Computed properties of ScHfP2 (R-3m)

The starting structure is a calculated one from the Alexandria database (agm003616494).

Our DFT code relaxed the cell in r2SCAN, with our DFT code's soft PAW datasets, plane waves to 500 eV, Gaussian smearing of 0.1 eV. That geometry also served for the hybrid HSE06 (our DFT code). A copy was also relaxed with PBEsol (our DFT code) and the machine-learned potential PET-MAD-S 1.6.

Computing times, on virtual CPUs of a shared AMD EPYC server
Method | k-points | One run
r2SCAN (our DFT code) | 12×12×12 | 64 s on 1 CPU
r2SCAN (VASP) | 12×12×12 | not given
PBEsol (our DFT code) | 12×12×12 | 36 s on 1 CPU
r2SCAN+SOC (our DFT code) | 12×12×12 | 96 s on 1 CPU
r2SCAN-L (VASP) | 12×12×12 | not given
MS0 (VASP) | 12×12×12 | not given
HSE06 (our DFT code) | 11×11×11 | 34 s on 8 CPUs
PET-MAD-S 1.6 | n/a | under 1 s on 1 CPU
One run is the wall time to compute the 4-atom cell from scratch, at fixed geometry with those k-points, plus any analysis of its bands, orbitals and charges, which differs between methods.

The formation energy's elemental references include orthorhombic P. HSE06 tends to make a metal's bands too wide and its moments too large, so a GGA is often nearer to measurement. The density of states is a broadened average over interpolated bands, and can be 20% or more from the value at the Fermi level itself.

The crystal is trigonal (R-3m). Its primitive cell in fractional coordinates:
a, b, c = 3.715, 3.715, 6.468 Å; α, β, γ = 90°, 106.69°, 120°
P 0.4983 0.2491 0.7474
P 0.5017 0.7509 0.2526
Sc 0 0 0
Hf 0 0.5 0.5

Formation energy (eV/atom): r2SCAN gives −1.587, PBEsol gives −1.478, PET-MAD-S 1.6 gives −1.549
Volume per atom (Å³): r2SCAN gives 18.23, PBEsol gives 17.66, PET-MAD-S 1.6 gives 18.25
Bulk modulus (GPa): PBEsol gives 127, PET-MAD-S 1.6 gives 113
Density of states at E_F (states/eV per atom): r2SCAN gives 0.34, HSE06 gives 0.29, PBEsol gives 0.35
Shear modulus (GPa): PBEsol gives 80, PET-MAD-S 1.6 gives 75
Debye temperature from elasticity (K): PBEsol gives 438, PET-MAD-S 1.6 gives 426
Highest phonon at Γ (cm⁻¹): PBEsol gives 361, PET-MAD-S 1.6 gives 351

It has no band gap in r2SCAN, and the states at the Fermi level are mainly Hf d and Sc d. It has none in HSE06 either.

At 0 K, PBEsol finds no imaginary vibration at the zone centre.